Relaxed structures: Zr3In2Al

In Zr3In2Al, a fraction x of the Al atoms was replaced by Ga. Every composition used one cell of 12 atoms with 2 of these sites, and the atoms and the lattice relaxed.

Zr3In2Al (P4/mmm), relaxed in PBEsol (our DFT code):
{"group": "P4/mmm", "cell": {"a": 3.081, "c": 12.919}, "sites": [["Al", "1d", 0.5, 0.5, 0.5], ["In", "2h", 0.5, 0.5, 0.1717], ["Zr", "1a", 0, 0, 0], ["Zr", "2g", 0, 0, 0.3464]]}

Zr3In2Al (P4/mmm), relaxed in r2SCAN+SOC (our DFT code):
{"group": "P4/mmm", "cell": {"a": 3.11, "c": 13.048}, "sites": [["Al", "1d", 0.5, 0.5, 0.5], ["In", "2h", 0.5, 0.5, 0.1719], ["Zr", "1a", 0, 0, 0], ["Zr", "2g", 0, 0, 0.3469]]}

Zr3In2Al (P4/mmm), relaxed in TM (VASP):
{"group": "P4/mmm", "cell": {"a": 3.098, "c": 12.924}, "sites": [["Al", "1d", 0.5, 0.5, 0.5], ["In", "2h", 0.5, 0.5, 0.1719], ["Zr", "1a", 0, 0, 0], ["Zr", "2g", 0, 0, 0.3467]]}

Zr3In2Al (P4/mmm), relaxed in HSE06 (our DFT code):
{"group": "P4/mmm", "cell": {"a": 3.104, "c": 13.043}, "sites": [["Al", "1d", 0.5, 0.5, 0.5], ["In", "2h", 0.5, 0.5, 0.1719], ["Zr", "1a", 0, 0, 0], ["Zr", "2g", 0, 0, 0.347]]}

Zr3In2Al (P4/mmm), relaxed in HISS (our DFT code):
{"group": "P4/mmm", "cell": {"a": 3.099, "c": 13.042}, "sites": [["Al", "1d", 0.5, 0.5, 0.5], ["In", "2h", 0.5, 0.5, 0.1719], ["Zr", "1a", 0, 0, 0], ["Zr", "2g", 0, 0, 0.3468]]}

Zr6In4AlGa (I4/mmm), relaxed in PBEsol (our DFT code):
{"group": "I4/mmm", "cell": {"a": 4.355, "c": 25.718}, "sites": [["Al", "2a", 0, 0, 0], ["Ga", "2b", 0, 0, 0.5], ["In", "4e", 0, 0, 0.1637], ["In", "4e", 0, 0, 0.3363], ["Zr", "4d", 0, 0.5, 0.25], ["Zr", "8g", 0, 0.5, 0.076]]}

Zr6In4AlGa (I4/mmm), relaxed in r2SCAN+SOC (our DFT code):
{"group": "I4/mmm", "cell": {"a": 4.397, "c": 25.974}, "sites": [["Al", "2a", 0, 0, 0], ["Ga", "2b", 0, 0, 0.5], ["In", "4e", 0, 0, 0.1636], ["In", "4e", 0, 0, 0.3364], ["Zr", "4d", 0, 0.5, 0.25], ["Zr", "8g", 0, 0.5, 0.0758]]}

Zr6In4AlGa (I4/mmm), relaxed in TM (VASP):
{"group": "I4/mmm", "cell": {"a": 4.378, "c": 25.74}, "sites": [["Al", "2a", 0, 0, 0], ["Ga", "2b", 0, 0, 0.5], ["In", "4e", 0, 0, 0.1636], ["In", "4e", 0, 0, 0.3364], ["Zr", "4d", 0, 0.5, 0.25], ["Zr", "8g", 0, 0.5, 0.0758]]}

Zr6In4AlGa (I4/mmm), relaxed in HSE06 (our DFT code):
{"group": "I4/mmm", "cell": {"a": 4.39, "c": 25.976}, "sites": [["Al", "2a", 0, 0, 0], ["Ga", "2b", 0, 0, 0.5], ["In", "4e", 0, 0, 0.1637], ["In", "4e", 0, 0, 0.3363], ["Zr", "4d", 0, 0.5, 0.25], ["Zr", "8g", 0, 0.5, 0.0758]]}

Zr6In4AlGa (I4/mmm), relaxed in HISS (our DFT code):
{"group": "I4/mmm", "cell": {"a": 4.381, "c": 25.97}, "sites": [["Al", "2a", 0, 0, 0], ["Ga", "2b", 0, 0, 0.5], ["In", "4e", 0, 0, 0.1636], ["In", "4e", 0, 0, 0.3364], ["Zr", "4d", 0, 0.5, 0.25], ["Zr", "8g", 0, 0.5, 0.0758]]}

Zr3In2Ga (P4/mmm), relaxed in PBEsol (our DFT code):
{"group": "P4/mmm", "cell": {"a": 3.083, "c": 12.764}, "sites": [["Ga", "1d", 0.5, 0.5, 0.5], ["In", "2h", 0.5, 0.5, 0.1736], ["Zr", "1a", 0, 0, 0], ["Zr", "2g", 0, 0, 0.3502]]}

Zr3In2Ga (P4/mmm), relaxed in HISS (our DFT code):
{"group": "P4/mmm", "cell": {"a": 3.098, "c": 12.923}, "sites": [["Ga", "1d", 0.5, 0.5, 0.5], ["In", "2h", 0.5, 0.5, 0.1737], ["Zr", "1a", 0, 0, 0], ["Zr", "2g", 0, 0, 0.3503]]}
